Relaxed structures: Zr2Rh2In

One point defect at a time was put into Zr2Rh2In: In-on-Rh antisite; Rh-on-In antisite; In interstitial. The perfect cell has 30 atoms. Its lattice was held, and the atoms relaxed.

Zr2Rh2In (P4/mbm), relaxed in PBEsol:
{"group": "P4/mbm", "cell": {"a": 7.456, "c": 3.285}, "sites": [["In", "2b", 0, 0, 0.5], ["Rh", "4h", 0.1312, 0.3688, 0.5], ["Zr", "4g", 0.1679, 0.6679, 0]]}

A neutral In-on-Rh antisite in Zr2Rh2In (P4/mbm), 30-atom cell, relaxed in r2SCAN:
{"group": "Amm2", "cell": {"a": 9.927, "b": 10.627, "c": 10.627}, "sites": [["In", "2a", 0, 0, 0.8696], ["In", "4d", 0, 0.2456, 0.2491], ["In", "8f", 0.3337, 0.2477, 0.7528], ["Rh", "2a", 0, 0, 0.1232], ["Rh", "4c", 0.3216, 0, 0.8687], ["Rh", "4c", 0.3346, 0, 0.1317], ["Rh", "4d", 0, 0.1319, 0.4969], ["Rh", "8f", 0.3418, 0.1307, 0.4981], ["Zr", "2b", 0.5, 0, 0.3288], ["Zr", "2b", 0.5, 0, 0.6778], ["Zr", "4c", 0.1668, 0, 0.329], ["Zr", "4c", 0.1738, 0, 0.6527], ["Zr", "4e", 0.5, 0.1636, 0.9969], ["Zr", "8f", 0.1747, 0.1766, 0.0118]]}

A neutral In-on-Rh antisite in Zr2Rh2In (P4/mbm), 30-atom cell, relaxed in PBEsol:
{"group": "Amm2", "cell": {"a": 9.855, "b": 10.544, "c": 10.544}, "sites": [["In", "2a", 0, 0, 0.8699], ["In", "4d", 0, 0.2452, 0.2492], ["In", "8f", 0.334, 0.2478, 0.7525], ["Rh", "2a", 0, 0, 0.124], ["Rh", "4c", 0.3187, 0, 0.8691], ["Rh", "4c", 0.3341, 0, 0.1311], ["Rh", "4d", 0, 0.1313, 0.4972], ["Rh", "8f", 0.3431, 0.1304, 0.4982], ["Zr", "2b", 0.5, 0, 0.3283], ["Zr", "2b", 0.5, 0, 0.6794], ["Zr", "4c", 0.167, 0, 0.3292], ["Zr", "4c", 0.1735, 0, 0.6525], ["Zr", "4e", 0.5, 0.1627, 0.9956], ["Zr", "8f", 0.1744, 0.1773, 0.0119]]}

A neutral Rh-on-In antisite in Zr2Rh2In (P4/mbm), 30-atom cell, relaxed in r2SCAN:
{"group": "P4/m", "cell": {"a": 7.514, "c": 9.927}, "sites": [["In", "1c", 0.5, 0.5, 0], ["In", "2g", 0, 0, 0.3359], ["In", "2h", 0.5, 0.5, 0.3338], ["Rh", "1a", 0, 0, 0], ["Rh", "4j", 0.1421, 0.3753, 0], ["Rh", "8l", 0.1377, 0.3712, 0.3291], ["Zr", "4k", 0.1598, 0.6732, 0.5], ["Zr", "8l", 0.1463, 0.6888, 0.1637]]}

A neutral Rh-on-In antisite in Zr2Rh2In (P4/mbm), 30-atom cell, relaxed in PBEsol:
{"group": "P4/m", "cell": {"a": 7.456, "c": 9.855}, "sites": [["In", "1c", 0.5, 0.5, 0], ["In", "2g", 0, 0, 0.3359], ["In", "2h", 0.5, 0.5, 0.3331], ["Rh", "1a", 0, 0, 0], ["Rh", "4j", 0.1406, 0.3748, 0], ["Rh", "8l", 0.1369, 0.3717, 0.3292], ["Zr", "4k", 0.1603, 0.6732, 0.5], ["Zr", "8l", 0.1474, 0.6883, 0.1638]]}

A neutral In interstitial in Zr2Rh2In (P4/mbm), 30-atom cell, relaxed in r2SCAN:
31
Lattice="7.5141 0 0 0 7.5141 0 0 0 9.9272" pbc="T T T"
In 0.199 7.273 1.051
Rh 6.519 4.852 1.343
In 4.678 1.068 1.611
In 3.63 3.857 1.629
Rh 2.835 6.605 1.605
Rh 0.964 2.87 1.81
Rh 6.881 0.867 3.118
Zr 1.135 5.204 3.245
Zr 2.206 1.145 3.332
Zr 6.059 3.147 3.313
Zr 5.077 6.168 3.35
Rh 4.624 1.096 4.675
Rh 0.848 2.775 4.893
In 3.607 3.797 4.911
Rh 2.763 6.542 4.911
Rh 6.486 4.856 5.235
In 0.097 7.409 5.329
Zr 2.625 1.35 6.542
Zr 6.057 2.405 6.53
Zr 1.339 4.956 6.572
Zr 4.894 6.416 6.614
Rh 0.932 2.755 7.985
In 3.785 3.74 8.188
Rh 6.506 4.753 8.179
Rh 2.729 6.561 8.223
In 7.438 7.504 8.177
Rh 4.718 1.02 8.465
Zr 2.325 1.434 9.776
Zr 6.47 2.561 9.803
Zr 1.39 4.828 9.802
Zr 4.853 6.142 9.768

A neutral In interstitial in Zr2Rh2In (P4/mbm), 30-atom cell, relaxed in PBEsol:
31
Lattice="7.4558 0 0 0 7.4558 0 0 0 9.8546" pbc="T T T"
In 0.198 7.212 1.029
Rh 6.473 4.807 1.321
In 4.642 1.059 1.593
In 3.594 3.828 1.624
Rh 2.809 6.549 1.594
Rh 0.947 2.853 1.816
Rh 6.838 0.865 3.093
Zr 1.106 5.179 3.224
Zr 2.197 1.133 3.304
Zr 5.999 3.133 3.29
Zr 5.053 6.117 3.321
Rh 4.599 1.078 4.628
Rh 0.834 2.752 4.857
In 3.569 3.764 4.87
Rh 2.751 6.492 4.869
Rh 6.441 4.815 5.211
In 0.101 7.355 5.298
Zr 2.614 1.337 6.494
Zr 6.002 2.38 6.481
Zr 1.337 4.925 6.524
Zr 4.856 6.375 6.566
Rh 0.92 2.731 7.907
In 3.76 3.711 8.129
Rh 6.46 4.712 8.118
In 7.379 7.445 8.115
Rh 2.702 6.517 8.176
Rh 4.674 1.01 8.414
Zr 2.298 1.439 9.712
Zr 6.434 2.528 9.736
Zr 1.381 4.781 9.731
Zr 4.811 6.091 9.7
